Relaxed structures: AlBP2

Biaxial strain was applied to AlBP2 in the (110) plane. Positive strain is tensile. Indices refer to the conventional cell of the ordered crystal (P-4m2). The atoms and the rest of the lattice relaxed, so that the only stress is the imposed one.

AlBP2 (P-4m2), -0.75% biaxial strain in the (110) plane, relaxed in PBEsol (Quantum ESPRESSO):
{"group": "C222", "cell": {"a": 4.868, "b": 4.938, "c": 5.175}, "sites": [["Al", "2a", 0, 0, 0], ["B", "2c", 0, 0.5, 0.5], ["P", "4k", 0.25, 0.25, 0.7068]]}

AlBP2 (P-4m2), -0.75% biaxial strain in the (110) plane, relaxed in PBE (VASP):
{"group": "C222", "cell": {"a": 4.909, "b": 4.977, "c": 5.198}, "sites": [["Al", "2a", 0, 0, 0], ["B", "2c", 0, 0.5, 0.5], ["P", "4k", 0.25, 0.25, 0.7077]]}

AlBP2 (P-4m2), -0.75% biaxial strain in the (110) plane, relaxed in LDA (CP2K):
{"group": "C222", "cell": {"a": 4.84, "b": 4.908, "c": 5.128}, "sites": [["Al", "2a", 0, 0, 0], ["B", "2c", 0, 0.5, 0.5], ["P", "4k", 0.25, 0.25, 0.7078]]}

AlBP2 (P-4m2), -1.5% biaxial strain in the (110) plane, relaxed in PBEsol (Quantum ESPRESSO):
{"group": "C222", "cell": {"a": 4.831, "b": 4.971, "c": 5.136}, "sites": [["Al", "2a", 0, 0, 0], ["B", "2c", 0, 0.5, 0.5], ["P", "4k", 0.25, 0.25, 0.7067]]}

AlBP2 (P-4m2), -1.5% biaxial strain in the (110) plane, relaxed in PBE (VASP):
{"group": "C222", "cell": {"a": 4.872, "b": 5.008, "c": 5.159}, "sites": [["Al", "2a", 0, 0, 0], ["B", "2c", 0, 0.5, 0.5], ["P", "4k", 0.25, 0.25, 0.7077]]}

AlBP2 (P-4m2), -1.5% biaxial strain in the (110) plane, relaxed in LDA (CP2K):
{"group": "C222", "cell": {"a": 4.803, "b": 4.939, "c": 5.09}, "sites": [["Al", "2a", 0, 0, 0], ["B", "2c", 0, 0.5, 0.5], ["P", "4k", 0.25, 0.25, 0.7078]]}

AlBP2 (P-4m2), -2.25% biaxial strain in the (110) plane, relaxed in PBEsol (Quantum ESPRESSO):
{"group": "C222", "cell": {"a": 4.794, "b": 5.003, "c": 5.097}, "sites": [["Al", "2a", 0, 0, 0], ["B", "2c", 0, 0.5, 0.5], ["P", "4k", 0.25, 0.25, 0.7066]]}

AlBP2 (P-4m2), -2.25% biaxial strain in the (110) plane, relaxed in PBE (VASP):
{"group": "C222", "cell": {"a": 4.834, "b": 5.039, "c": 5.12}, "sites": [["Al", "2a", 0, 0, 0], ["B", "2c", 0, 0.5, 0.5], ["P", "4k", 0.25, 0.25, 0.7076]]}

AlBP2 (P-4m2), -2.25% biaxial strain in the (110) plane, relaxed in LDA (CP2K):
{"group": "C222", "cell": {"a": 4.767, "b": 4.969, "c": 5.051}, "sites": [["Al", "2a", 0, 0, 0], ["B", "2c", 0, 0.5, 0.5], ["P", "4k", 0.25, 0.25, 0.7077]]}

AlBP2 (P-4m2), -2.25% biaxial strain in the (110) plane, other dimensions held, relaxed in PBEsol (Quantum ESPRESSO):
{"group": "C222", "cell": {"a": 4.794, "b": 4.905, "c": 5.097}, "sites": [["Al", "2a", 0, 0, 0], ["B", "2c", 0, 0.5, 0.5], ["P", "4k", 0.25, 0.25, 0.7061]]}

AlBP2 (P-4m2), -2.25% biaxial strain in the (110) plane, other dimensions held, relaxed in PBE (VASP):
{"group": "C222", "cell": {"a": 4.834, "b": 4.946, "c": 5.12}, "sites": [["Al", "2a", 0, 0, 0], ["B", "2c", 0, 0.5, 0.5], ["P", "4k", 0.25, 0.25, 0.7071]]}

AlBP2 (P-4m2), -2.25% biaxial strain in the (110) plane, other dimensions held, relaxed in LDA (CP2K):
{"group": "C222", "cell": {"a": 4.767, "b": 4.877, "c": 5.051}, "sites": [["Al", "2a", 0, 0, 0], ["B", "2c", 0, 0.5, 0.5], ["P", "4k", 0.25, 0.25, 0.7072]]}
